Relaxed structures: UTi2O6

Films of UTi2O6 with (010) faces were cut to different thicknesses. Each has the bulk's composition, and bare surfaces. The in-plane lattice was held at the bulk's, and all atoms relaxed.

The (010) surface of UTi2O6 (C2/m), 5.6 Å film, spin-polarized, relaxed in PBEsol:
27
Lattice="8.7746 -0.0002 0 -1.4557 6.6685 0 0 0 16.728" pbc="T T F"
O 3.783 1.144 6.075
O 3.536 5.524 6.075
Ti 5.711 0.622 6.599
O 5.92 2.58 6.55
U 3.659 3.334 6.603
O 1.399 4.088 6.55
Ti 1.608 6.046 6.599
O 7.411 0.024 6.746
O -0.092 6.644 6.746
U 0 0 8.364
O 5.416 0.841 8.364
O -0.34 2.19 8.364
O 2.545 2.676 8.364
Ti 6.49 3.024 8.364
Ti 0.829 3.644 8.364
O 4.774 3.992 8.364
O 7.659 4.478 8.364
O 1.903 5.827 8.364
O 7.411 0.024 9.982
O -0.092 6.644 9.982
Ti 5.711 0.622 10.129
U 3.659 3.334 10.125
Ti 1.608 6.046 10.129
O 5.92 2.58 10.178
O 1.399 4.088 10.178
O 3.783 1.144 10.653
O 3.536 5.524 10.653

The (010) surface of UTi2O6 (C2/m), 7.5 Å film, spin-polarized, relaxed in PBEsol:
36
Lattice="8.7746 -0.0002 0 -1.4557 6.6685 0 0 0 18.592" pbc="T T F"
O 7.429 0.033 6.413
O 3.784 1.135 6.362
O 3.535 5.533 6.362
O -0.11 6.635 6.413
O 5.875 2.597 6.514
O 1.444 4.071 6.514
Ti 5.74 0.617 6.67
Ti 1.579 6.051 6.67
U 3.659 3.334 6.84
U 0 0 8.029
O -0.3 2.167 8.129
O 7.619 4.501 8.129
Ti 6.554 2.962 8.239
Ti 0.765 3.707 8.239
O 5.91 0.869 8.427
O 1.409 5.8 8.427
O 2.451 2.92 8.635
O 4.868 3.748 8.635
O 1.208 0.414 9.957
O 6.111 6.254 9.957
O 6.524 2.465 10.165
O 0.795 4.203 10.165
Ti 5.88 0.372 10.353
Ti 1.439 6.296 10.353
O 3.959 1.167 10.463
O 3.36 5.502 10.463
U 3.659 3.334 10.563
U 0 0 11.752
Ti 6.694 2.717 11.922
Ti 0.625 3.952 11.922
O 6.56 0.737 12.078
O 0.759 5.932 12.078
O -0.124 2.199 12.23
O 5.005 3.301 12.179
O 2.314 3.367 12.179
O 7.443 4.47 12.23
